Relaxed structures: MoReS4

Sheets with different numbers of (001) layers were taken from layered MoReS4, stacked as in the bulk. Indices refer to the conventional cell of the ordered crystal (Pm). On the hexagonal axes of the simpler crystal in which Mo and Re aren't told apart, (001) is of the type {0001}. Each sheet stands free in vacuum, and its atoms and in-plane lattice relaxed.

A sheet of MoReS4 (Pm), 4 layers, relaxed in PBE+D3(BJ):
24
Lattice="3.111 0 0 0 5.4658 0 0 0 34.3136" pbc="T T F"
S 1.556 0.909 6.479
S 0 3.651 6.619
Mo 0 0.11 8.127
Re 1.556 2.613 8.129
S 0 3.653 9.641
S 1.556 0.911 9.776
S 1.556 2.723 12.51
S 0 5.45 12.632
Mo 0 1.905 14.142
Re 1.556 4.434 14.154
S 0 5.458 15.666
S 1.556 2.718 15.784
S 1.556 4.533 18.528
S 0 1.796 18.649
Re 1.556 0.779 20.17
Mo 0 3.716 20.159
S 0 1.803 21.684
S 1.556 4.528 21.802
S 1.556 0.878 24.54
S 0 3.61 24.673
Mo 0 0.071 26.182
Re 1.556 2.579 26.189
S 0 3.615 27.697
S 1.556 0.872 27.831
